Relaxed structures: La5Au

In La5Au, a fraction x of the Au atoms was replaced by Cu. Every composition used one cell of 12 atoms with 2 of these sites, and the atoms and the lattice relaxed.

La5Au (P4/mmm), relaxed in r2SCAN (our DFT code):
{"group": "P4/mmm", "cell": {"a": 3.8, "c": 13.843}, "sites": [["Au", "1d", 0.5, 0.5, 0.5], ["La", "1a", 0, 0, 0], ["La", "2g", 0, 0, 0.369], ["La", "2h", 0.5, 0.5, 0.1862]]}

La5Au (P4/mmm), relaxed in PBEsol (our DFT code):
{"group": "P4/mmm", "cell": {"a": 3.713, "c": 13.465}, "sites": [["Au", "1d", 0.5, 0.5, 0.5], ["La", "1a", 0, 0, 0], ["La", "2g", 0, 0, 0.3664], ["La", "2h", 0.5, 0.5, 0.1846]]}

La5Au (P4/mmm), relaxed in BEEF-vdW (VASP):
{"group": "P4/mmm", "cell": {"a": 3.819, "c": 14.055}, "sites": [["Au", "1d", 0.5, 0.5, 0.5], ["La", "1a", 0, 0, 0], ["La", "2g", 0, 0, 0.3678], ["La", "2h", 0.5, 0.5, 0.186]]}

La5Au (P4/mmm), relaxed in r2SCAN+rVV10+SOC (our DFT code):
{"group": "P4/mmm", "cell": {"a": 3.775, "c": 13.584}, "sites": [["Au", "1d", 0.5, 0.5, 0.5], ["La", "1a", 0, 0, 0], ["La", "2g", 0, 0, 0.3685], ["La", "2h", 0.5, 0.5, 0.1868]]}

La5Au (P4/mmm), relaxed in HSE06 (our DFT code):
{"group": "P4/mmm", "cell": {"a": 3.818, "c": 14.303}, "sites": [["Au", "1d", 0.5, 0.5, 0.5], ["La", "1a", 0, 0, 0], ["La", "2g", 0, 0, 0.3741], ["La", "2h", 0.5, 0.5, 0.183]]}

La5Au (P4/mmm), relaxed in AM05 (SIESTA):
{"group": "P4/mmm", "cell": {"a": 3.713, "c": 13.687}, "sites": [["Au", "1d", 0.5, 0.5, 0.5], ["La", "1a", 0, 0, 0], ["La", "2g", 0, 0, 0.3685], ["La", "2h", 0.5, 0.5, 0.1842]]}

La10CuAu (I4/mmm), relaxed in PBEsol (our DFT code):
{"group": "I4/mmm", "cell": {"a": 5.202, "c": 27.011}, "sites": [["Au", "2a", 0, 0, 0], ["Cu", "2b", 0, 0, 0.5], ["La", "4d", 0, 0.5, 0.25], ["La", "4e", 0, 0, 0.158], ["La", "4e", 0, 0, 0.3432], ["La", "8g", 0, 0.5, 0.0656]]}

La10CuAu (I4/mmm), relaxed in BEEF-vdW (VASP):
{"group": "I4/mmm", "cell": {"a": 5.351, "c": 28.214}, "sites": [["Au", "2a", 0, 0, 0], ["Cu", "2b", 0, 0, 0.5], ["La", "4d", 0, 0.5, 0.25], ["La", "4e", 0, 0, 0.1583], ["La", "4e", 0, 0, 0.3434], ["La", "8g", 0, 0.5, 0.0652]]}

La10CuAu (I4/mmm), relaxed in r2SCAN+rVV10+SOC (our DFT code):
{"group": "I4/mmm", "cell": {"a": 5.28, "c": 27.443}, "sites": [["Au", "2a", 0, 0, 0], ["Cu", "2b", 0, 0, 0.5], ["La", "4d", 0, 0.5, 0.25], ["La", "4e", 0, 0, 0.1582], ["La", "4e", 0, 0, 0.3449], ["La", "8g", 0, 0.5, 0.0644]]}

La10CuAu (I4/mmm), relaxed in HSE06 (our DFT code):
{"group": "I4/mmm", "cell": {"a": 5.361, "c": 28.796}, "sites": [["Au", "2a", 0, 0, 0], ["Cu", "2b", 0, 0, 0.5], ["La", "4d", 0, 0.5, 0.25], ["La", "4e", 0, 0, 0.1582], ["La", "4e", 0, 0, 0.3414], ["La", "8g", 0, 0.5, 0.0614]]}

La10CuAu (I4/mmm), relaxed in AM05 (SIESTA):
{"group": "I4/mmm", "cell": {"a": 5.218, "c": 27.399}, "sites": [["Au", "2a", 0, 0, 0], ["Cu", "2b", 0, 0, 0.5], ["La", "4d", 0, 0.5, 0.25], ["La", "4e", 0, 0, 0.1574], ["La", "4e", 0, 0, 0.3427], ["La", "8g", 0, 0.5, 0.0644]]}

La5Cu (P4/mmm), relaxed in r2SCAN (our DFT code):
{"group": "P4/mmm", "cell": {"a": 3.719, "c": 14.235}, "sites": [["Cu", "1d", 0.5, 0.5, 0.5], ["La", "1a", 0, 0, 0], ["La", "2g", 0, 0, 0.381], ["La", "2h", 0.5, 0.5, 0.183]]}

La5Cu (P4/mmm), relaxed in PBEsol (our DFT code):
{"group": "P4/mmm", "cell": {"a": 3.643, "c": 13.483}, "sites": [["Cu", "1d", 0.5, 0.5, 0.5], ["La", "1a", 0, 0, 0], ["La", "2g", 0, 0, 0.3732], ["La", "2h", 0.5, 0.5, 0.1864]]}

La5Cu (P4/mmm), relaxed in BEEF-vdW (VASP):
{"group": "P4/mmm", "cell": {"a": 3.748, "c": 14.183}, "sites": [["Cu", "1d", 0.5, 0.5, 0.5], ["La", "1a", 0, 0, 0], ["La", "2g", 0, 0, 0.3749], ["La", "2h", 0.5, 0.5, 0.1868]]}

La5Cu (P4/mmm), relaxed in r2SCAN+rVV10+SOC (our DFT code):
{"group": "P4/mmm", "cell": {"a": 3.694, "c": 13.83}, "sites": [["Cu", "1d", 0.5, 0.5, 0.5], ["La", "1a", 0, 0, 0], ["La", "2g", 0, 0, 0.3762], ["La", "2h", 0.5, 0.5, 0.1864]]}

La5Cu (P4/mmm), relaxed in HSE06 (our DFT code):
{"group": "P4/mmm", "cell": {"a": 3.757, "c": 14.482}, "sites": [["Cu", "1d", 0.5, 0.5, 0.5], ["La", "1a", 0, 0, 0], ["La", "2g", 0, 0, 0.382], ["La", "2h", 0.5, 0.5, 0.1836]]}

La5Cu (P4/mmm), relaxed in AM05 (SIESTA):
{"group": "P4/mmm", "cell": {"a": 3.65, "c": 13.74}, "sites": [["Cu", "1d", 0.5, 0.5, 0.5], ["La", "1a", 0, 0, 0], ["La", "2g", 0, 0, 0.3757], ["La", "2h", 0.5, 0.5, 0.1869]]}
